Relaxed structures: CaF2

Shear strain was applied to CaF2 between [001] and [110]. The strain is the decrease of the right angle between them, in hundredths of a radian. Only the atoms relaxed in the strained cells.

CaF2 (Fm-3m), relaxed in r2SCAN (our DFT code):
{"group": "Fm-3m", "cell": {"a": 5.439}, "sites": [["Ca", "4a", 0, 0, 0], ["F", "8c", 0.25, 0.25, 0.25]]}

CaF2 (Fm-3m), relaxed in vdW-DF (SIESTA):
{"group": "Fm-3m", "cell": {"a": 5.585}, "sites": [["Ca", "4a", 0, 0, 0], ["F", "8c", 0.25, 0.25, 0.25]]}

CaF2 (Fm-3m), +1.12% shear strain between [001] and [110], relaxed in r2SCAN (our DFT code):
{"group": "C2/m", "cell": {"a": 6.627, "b": 3.846, "c": 3.846, "beta": 124.84}, "sites": [["Ca", "2a", 0, 0, 0], ["F", "4i", 0.25, 0.5, 0.2511]]}

CaF2 (Fm-3m), +1.12% shear strain between [001] and [110], relaxed in PBEsol (our DFT code):
{"group": "C2/m", "cell": {"a": 6.604, "b": 3.833, "c": 3.833, "beta": 124.84}, "sites": [["Ca", "2a", 0, 0, 0], ["F", "4i", 0.25, 0.5, 0.251]]}

CaF2 (Fm-3m), +1.12% shear strain between [001] and [110], relaxed in vdW-DF (SIESTA):
{"group": "C2/m", "cell": {"a": 6.804, "b": 3.949, "c": 3.949, "beta": 124.84}, "sites": [["Ca", "2a", 0, 0, 0], ["F", "4i", 0.25, 0.5, 0.2509]]}

CaF2 (Fm-3m), +2.25% shear strain between [001] and [110], relaxed in r2SCAN (our DFT code):
{"group": "C2/m", "cell": {"a": 6.591, "b": 3.846, "c": 3.846, "beta": 124.4}, "sites": [["Ca", "2a", 0, 0, 0], ["F", "4i", 0.2499, 0.5, 0.2521]]}

CaF2 (Fm-3m), +2.25% shear strain between [001] and [110], relaxed in vdW-DF (SIESTA):
{"group": "C2/m", "cell": {"a": 6.768, "b": 3.949, "c": 3.95, "beta": 124.4}, "sites": [["Ca", "2a", 0, 0, 0], ["F", "4i", 0.2499, 0.5, 0.2518]]}

CaF2 (Fm-3m), +3.38% shear strain between [001] and [110], relaxed in r2SCAN (our DFT code):
{"group": "C2/m", "cell": {"a": 6.556, "b": 3.846, "c": 3.847, "beta": 123.97}, "sites": [["Ca", "2a", 0, 0, 0], ["F", "4i", 0.2497, 0.5, 0.2531]]}

CaF2 (Fm-3m), +3.38% shear strain between [001] and [110], relaxed in PBEsol (our DFT code):
{"group": "C2/m", "cell": {"a": 6.533, "b": 3.833, "c": 3.833, "beta": 123.97}, "sites": [["Ca", "2a", 0, 0, 0], ["F", "4i", 0.2497, 0.5, 0.2529]]}

CaF2 (Fm-3m), +3.38% shear strain between [001] and [110], relaxed in vdW-DF (SIESTA):
{"group": "C2/m", "cell": {"a": 6.732, "b": 3.949, "c": 3.95, "beta": 123.97}, "sites": [["Ca", "2a", 0, 0, 0], ["F", "4i", 0.2497, 0.5, 0.2526]]}
